Relaxed structures: ZrPd2Zn2

The outermost plane of Pd on both faces of a (100) film of ZrPd2Zn2 was replaced by Ni, Pt or Au. The film has 15 atoms in its cell. They relaxed, at the in-plane lattice that an earlier step gave it.

A (100) film of ZrPd2Zn2, about 11 Å thick (on the ordered crystal's own axes), relaxed in PBEsol:
15
Lattice="7.3561 0 0 0 2.84 0 0 0 22.9946" pbc="T T F"
Pd 5.123 1.42 6.717
Zn 2.85 0 6.817
Zr 7.288 0 7.88
Zn 4.499 0 8.751
Pd 2.305 1.42 9.021
Pd 6.043 1.42 10.207
Zn 0.89 0 10.614
Zr 3.678 0 11.497
Zn 6.467 0 12.38
Pd 1.313 1.42 12.788
Pd 5.052 1.42 13.973
Zn 2.857 0 14.243
Zr 0.068 0 15.114
Zn 4.506 0 16.177
Pd 2.233 1.42 16.278

A (100) film of ZrPd2Zn2, about 11 Å thick (on the ordered crystal's own axes), relaxed in r2SCAN:
15
Lattice="7.3561 0 0 0 2.84 0 0 0 22.9946" pbc="T T F"
Pd 5.09 1.42 6.637
Zn 2.819 0 6.767
Zr 7.289 0 7.811
Zn 4.503 0 8.702
Pd 2.306 1.42 9.003
Pd 6.036 1.42 10.192
Zn 0.881 0 10.601
Zr 3.678 0 11.497
Zn 6.475 0 12.393
Pd 1.32 1.42 12.802
Pd 5.051 1.42 13.991
Zn 2.853 0 14.293
Zr 0.067 0 15.184
Zn 4.538 0 16.228
Pd 2.266 1.42 16.358

A (100) film of ZrPd2Zn2, about 11 Å thick (on the ordered crystal's own axes), with Ni for the outermost Pd, relaxed in PBEsol:
15
Lattice="7.3561 0 0 0 2.84 0 0 0 22.5612" pbc="T T F"
Zn 3.014 0 6.593
Ni 5.176 1.42 6.727
Zr 7.247 0 7.65
Zn 4.511 0 8.575
Pd 2.294 1.42 8.746
Pd 6.044 1.42 10.025
Zn 0.893 0 10.368
Zr 3.678 0 11.281
Zn 6.463 0 12.194
Pd 1.312 1.42 12.536
Pd 5.062 1.42 13.815
Zn 2.845 0 13.986
Zr 0.109 0 14.911
Ni 2.18 1.42 15.834
Zn 4.343 0 15.968

A (100) film of ZrPd2Zn2, about 11 Å thick (on the ordered crystal's own axes), with Ni for the outermost Pd, relaxed in r2SCAN:
15
Lattice="7.3561 0 0 0 2.84 0 0 0 22.5612" pbc="T T F"
Zn 3.008 0 6.541
Ni 5.154 1.42 6.673
Zr 7.243 0 7.582
Zn 4.513 0 8.54
Pd 2.284 1.42 8.708
Pd 6.042 1.42 10.018
Zn 0.888 0 10.35
Zr 3.678 0 11.281
Zn 6.468 0 12.211
Pd 1.314 1.42 12.543
Pd 5.073 1.42 13.853
Zn 2.843 0 14.021
Zr 0.113 0 14.98
Ni 2.202 1.42 15.888
Zn 4.348 0 16.02

A (100) film of ZrPd2Zn2, about 11 Å thick (on the ordered crystal's own axes), with Pt for the outermost Pd, relaxed in PBEsol:
15
Lattice="7.3561 0 0 0 2.84 0 0 0 22.5612" pbc="T T F"
Pt 5.171 1.42 6.528
Zn 2.898 0 6.571
Zr 7.288 0 7.63
Zn 4.496 0 8.568
Pd 2.291 1.42 8.759
Pd 6.052 1.42 10.012
Zn 0.891 0 10.376
Zr 3.678 0 11.281
Zn 6.465 0 12.185
Pd 1.304 1.42 12.549
Pd 5.066 1.42 13.802
Zn 2.86 0 13.993
Zr 0.068 0 14.931
Zn 4.458 0 15.99
Pt 2.186 1.42 16.033

A (100) film of ZrPd2Zn2, about 11 Å thick (on the ordered crystal's own axes), with Pt for the outermost Pd, relaxed in r2SCAN:
15
Lattice="7.3561 0 0 0 2.84 0 0 0 22.5612" pbc="T T F"
Zn 2.881 0 6.52
Pt 5.149 1.42 6.463
Zr 7.295 0 7.557
Zn 4.503 0 8.527
Pd 2.292 1.42 8.737
Pd 6.05 1.42 10.003
Zn 0.884 0 10.359
Zr 3.678 0 11.281
Zn 6.472 0 12.202
Pd 1.306 1.42 12.558
Pd 5.064 1.42 13.824
Zn 2.853 0 14.034
Zr 0.061 0 15.004
Zn 4.475 0 16.041
Pt 2.207 1.42 16.098

A (100) film of ZrPd2Zn2, about 11 Å thick (on the ordered crystal's own axes), with Au for the outermost Pd, relaxed in PBEsol:
15
Lattice="7.3561 0 0 0 2.84 0 0 0 22.5612" pbc="T T F"
Au 5.108 1.42 6.358
Zn 2.763 0 6.572
Zr 7.316 0 7.666
Zn 4.474 0 8.538
Pd 2.308 1.42 8.8
Pd 6.042 1.42 9.964
Zn 0.898 0 10.411
Zr 3.678 0 11.281
Zn 6.458 0 12.15
Pd 1.315 1.42 12.597
Pd 5.049 1.42 13.761
Zn 2.882 0 14.023
Zr 0.04 0 14.895
Zn 4.594 0 15.989
Au 2.248 1.42 16.203

A (100) film of ZrPd2Zn2, about 11 Å thick (on the ordered crystal's own axes), with Au for the outermost Pd, relaxed in r2SCAN:
15
Lattice="7.3561 0 0 0 2.84 0 0 0 22.5612" pbc="T T F"
Au 5.082 1.42 6.278
Zn 2.744 0 6.511
Zr 7.311 0 7.606
Zn 4.473 0 8.5
Pd 2.304 1.42 8.768
Pd 6.04 1.42 9.943
Zn 0.894 0 10.4
Zr 3.678 0 11.281
Zn 6.462 0 12.161
Pd 1.316 1.42 12.618
Pd 5.052 1.42 13.793
Zn 2.884 0 14.062
Zr 0.045 0 14.956
Zn 4.612 0 16.05
Au 2.274 1.42 16.283
